Relaxed structures: KNbO3

In KNbO3, one K atom in 7 was replaced by Ca or Sr. All runs used one cell of 35 atoms, in which the atoms and the lattice relaxed.

Ca substituting for K in KNbO3 (R3m), 1 in 7, relaxed in PBEsol (VASP):
{"group": "R3", "cell": {"a": 14.898, "c": 6.905}, "sites": [["Ca", "3a", 0, 0, 0.0066], ["K", "9b", 0.0477, 0.8094, 0.6446], ["K", "9b", 0.1426, 0.4282, 0.9804], ["Nb", "3a", 0, 0, 0.4845], ["Nb", "9b", 0.0479, 0.8093, 0.1456], ["Nb", "9b", 0.1425, 0.4278, 0.4805], ["O", "9b", 0.0007, 0.5003, 0.9782], ["O", "9b", 0.0227, 0.9072, 0.3016], ["O", "9b", 0.023, 0.4052, 0.3146], ["O", "9b", 0.069, 0.2083, 0.978], ["O", "9b", 0.0724, 0.7155, 0.9753], ["O", "9b", 0.1177, 0.0234, 0.6463], ["O", "9b", 0.1937, 0.7359, 0.6426]]}

Sr substituting for K in KNbO3 (R3m), 1 in 7, relaxed in PBEsol (VASP):
{"group": "R3", "cell": {"a": 14.924, "c": 6.909}, "sites": [["K", "9b", 0.0479, 0.8094, 0.6443], ["K", "9b", 0.1428, 0.4282, 0.9799], ["Nb", "3a", 0, 0, 0.4789], ["Nb", "9b", 0.0481, 0.8089, 0.1452], ["Nb", "9b", 0.1422, 0.4274, 0.4793], ["O", "9b", 0.0233, 0.9061, 0.3071], ["O", "9b", 0.0235, 0.4052, 0.3138], ["O", "9b", 0.0698, 0.2101, 0.9792], ["O", "9b", 0.0719, 0.715, 0.9768], ["O", "9b", 0.1171, 0.0232, 0.6501], ["O", "9b", 0.1666, 0.3334, 0.312], ["O", "9b", 0.193, 0.7365, 0.6446], ["Sr", "3a", 0, 0, 0.9789]]}
